Relaxed structures: SrCdH4F8

In SrCdH4F8, every Sr atom was replaced by Mg, Zn or Ba. Each began in the structure of SrCdH4F8, and the atoms and the lattice relaxed within its symmetry.

MgCdH4F8 (F222), relaxed in PBEsol (GPAW):
{"group": "F222", "cell": {"a": 5.415, "b": 9.559, "c": 10.101}, "sites": [["Cd", "4d", 0.25, 0.25, 0.75], ["F", "16k", 0.0911, 0.1709, 0.3745], ["F", "16k", 0.1729, 0.0689, 0.8897], ["H", "8g", 0, 0, 0.1131], ["H", "8h", 0.25, 0.25, 0.1215], ["Mg", "4b", 0, 0, 0.5]]}

MgCdH4F8 (F222), relaxed in r2SCAN (VASP):
{"group": "F222", "cell": {"a": 5.384, "b": 9.567, "c": 10.034}, "sites": [["Cd", "4d", 0.25, 0.25, 0.75], ["F", "16k", 0.0942, 0.1695, 0.3752], ["F", "16k", 0.172, 0.0691, 0.8909], ["H", "8g", 0, 0, 0.1118], ["H", "8h", 0.25, 0.25, 0.1204], ["Mg", "4b", 0, 0, 0.5]]}

ZnCdH4F8 (F222), unstable to distortion according to a learned potential, relaxed in PBEsol (GPAW):
{"group": "F222", "cell": {"a": 5.442, "b": 9.548, "c": 10.139}, "sites": [["Cd", "4d", 0.25, 0.25, 0.75], ["F", "16k", 0.0913, 0.1711, 0.3738], ["F", "16k", 0.1702, 0.0705, 0.8895], ["H", "8g", 0, 0, 0.1129], ["H", "8h", 0.25, 0.25, 0.1205], ["Zn", "4b", 0, 0, 0.5]]}

ZnCdH4F8 (F222), unstable to distortion according to a learned potential, relaxed in r2SCAN (VASP):
{"group": "F222", "cell": {"a": 5.421, "b": 9.601, "c": 10.083}, "sites": [["Cd", "4d", 0.25, 0.25, 0.75], ["F", "16k", 0.0937, 0.1707, 0.3738], ["F", "16k", 0.1689, 0.0704, 0.89], ["H", "8g", 0, 0, 0.1122], ["H", "8h", 0.25, 0.25, 0.1207], ["Zn", "4b", 0, 0, 0.5]]}

BaCdH4F8 (F222), relaxed in PBEsol (GPAW):
{"group": "F222", "cell": {"a": 5.55, "b": 10.69, "c": 11.686}, "sites": [["Ba", "4b", 0, 0, 0.5], ["Cd", "4d", 0.25, 0.25, 0.75], ["F", "16k", 0.0806, 0.1887, 0.3578], ["F", "16k", 0.146, 0.0754, 0.863], ["H", "8g", 0, 0, 0.1441], ["H", "8h", 0.25, 0.25, 0.1441]]}

BaCdH4F8 (F222), relaxed in r2SCAN (VASP):
{"group": "F222", "cell": {"a": 5.538, "b": 10.758, "c": 11.597}, "sites": [["Ba", "4b", 0, 0, 0.5], ["Cd", "4d", 0.25, 0.25, 0.75], ["F", "16k", 0.0841, 0.1874, 0.3574], ["F", "16k", 0.1408, 0.0769, 0.8633], ["H", "8g", 0, 0, 0.1437], ["H", "8h", 0.25, 0.25, 0.144]]}

BaCdH4F8 (F222), held on the lattice of SrCdH4F8, relaxed in HSE06 (VASP):
{"group": "F222", "cell": {"a": 5.604, "b": 10.376, "c": 11.135}, "sites": [["Ba", "4b", 0, 0, 0.5], ["Cd", "4d", 0.25, 0.25, 0.75], ["F", "16k", 0.0865, 0.1869, 0.3566], ["F", "16k", 0.1407, 0.0772, 0.8677], ["H", "8g", 0, 0, 0.1383], ["H", "8h", 0.25, 0.25, 0.1449]]}

BaCdH4F8 (F222), held on the lattice of SrCdH4F8, relaxed in PBEsol (GPAW):
{"group": "F222", "cell": {"a": 5.575, "b": 10.319, "c": 10.983}, "sites": [["Ba", "4b", 0, 0, 0.5], ["Cd", "4d", 0.25, 0.25, 0.75], ["F", "16k", 0.0871, 0.1838, 0.3533], ["F", "16k", 0.1384, 0.0805, 0.8699], ["H", "8g", 0, 0, 0.1376], ["H", "8h", 0.25, 0.25, 0.1483]]}

BaCdH4F8 (F222), held on the lattice of SrCdH4F8, relaxed in r2SCAN (VASP):
{"group": "F222", "cell": {"a": 5.573, "b": 10.393, "c": 10.883}, "sites": [["Ba", "4b", 0, 0, 0.5], ["Cd", "4d", 0.25, 0.25, 0.75], ["F", "16k", 0.0897, 0.1835, 0.3535], ["F", "16k", 0.1341, 0.0813, 0.8705], ["H", "8g", 0, 0, 0.1364], ["H", "8h", 0.25, 0.25, 0.1476]]}
